Relaxed structures: Y2ScAu2

One point defect at a time was put into Y2ScAu2: Sc vacancy; O interstitial. The perfect cell has 30 atoms. Its lattice was held, and the atoms relaxed.

A neutral Sc vacancy in Y2ScAu2 (P4/mbm), 30-atom cell, relaxed in r2SCAN:
{"group": "P4/m", "cell": {"a": 8.0, "c": 11.264}, "sites": [["Au", "4j", 0.1498, 0.3828, 0], ["Au", "8l", 0.1365, 0.3646, 0.3315], ["Sc", "1c", 0.5, 0.5, 0], ["Sc", "2g", 0, 0, 0.3474], ["Sc", "2h", 0.5, 0.5, 0.3339], ["Y", "4k", 0.1619, 0.668, 0.5], ["Y", "8l", 0.1567, 0.6708, 0.1685]]}

A neutral Sc vacancy in Y2ScAu2 (P4/mbm), 30-atom cell, relaxed in PBEsol:
{"group": "P4/m", "cell": {"a": 7.917, "c": 11.125}, "sites": [["Au", "4j", 0.1501, 0.3855, 0], ["Au", "8l", 0.1372, 0.3687, 0.331], ["Sc", "1c", 0.5, 0.5, 0], ["Sc", "2g", 0, 0, 0.3502], ["Sc", "2h", 0.5, 0.5, 0.3315], ["Y", "4k", 0.1615, 0.6692, 0.5], ["Y", "8l", 0.1499, 0.679, 0.1669]]}

A neutral O interstitial in Y2ScAu2 (P4/mbm), 30-atom cell, relaxed in r2SCAN:
31
Lattice="7.9998 0 0 0 7.9998 0 0 0 11.2635" pbc="T T T"
Y 2.621 1.225 0.01
Y 1.252 5.34 0.003
Au 5.082 1.083 1.844
Au 6.801 4.922 1.767
Sc 0.03 0.045 1.895
Au 1.093 2.906 1.926
Sc 3.96 4.025 1.871
Au 2.943 6.865 1.915
Y 2.78 1.302 3.755
Y 6.652 2.709 3.755
Y 1.1 5.43 3.755
Y 5.493 6.752 3.755
O 7.761 7.406 3.755
Sc 0.03 0.045 5.614
Au 1.093 2.906 5.583
Sc 3.96 4.025 5.638
Au 2.943 6.865 5.594
Au 5.082 1.083 5.665
Au 6.801 4.922 5.742
Y 2.621 1.225 7.499
Y 6.757 2.564 7.544
Y 1.252 5.34 7.506
Y 5.366 6.731 7.531
Au 5.036 1.087 9.386
Au 1.122 2.898 9.386
Sc 3.999 3.962 9.386
Au 6.893 5.027 9.386
Au 2.92 6.864 9.386
Sc 0.018 7.931 9.386
Y 6.757 2.564 11.229
Y 5.366 6.731 11.242

A neutral O interstitial in Y2ScAu2 (P4/mbm), 30-atom cell, relaxed in PBEsol:
31
Lattice="7.9166 0 0 0 7.9166 0 0 0 11.1245" pbc="T T T"
Y 2.589 1.22 0.008
Y 1.249 5.291 0.003
Au 6.748 4.869 1.747
Au 5.009 1.063 1.823
Sc 3.922 3.97 1.84
Sc 0.027 0.038 1.856
Au 1.073 2.898 1.896
Au 2.93 6.803 1.892
Y 2.719 1.281 3.708
Y 6.592 2.658 3.708
Y 1.096 5.376 3.708
Y 5.433 6.672 3.708
O 7.678 7.339 3.708
Au 1.073 2.898 5.521
Au 2.93 6.803 5.525
Sc 0.027 0.038 5.56
Au 5.009 1.063 5.594
Sc 3.922 3.97 5.577
Au 6.748 4.869 5.669
Y 2.589 1.22 7.408
Y 1.249 5.291 7.414
Y 5.312 6.654 7.436
Y 6.681 2.536 7.451
Au 4.972 1.061 9.27
Au 1.097 2.887 9.27
Sc 3.959 3.922 9.27
Au 6.839 4.965 9.27
Au 2.906 6.81 9.27
Sc 0.017 7.853 9.27
Y 6.681 2.536 11.09
Y 5.312 6.654 11.105
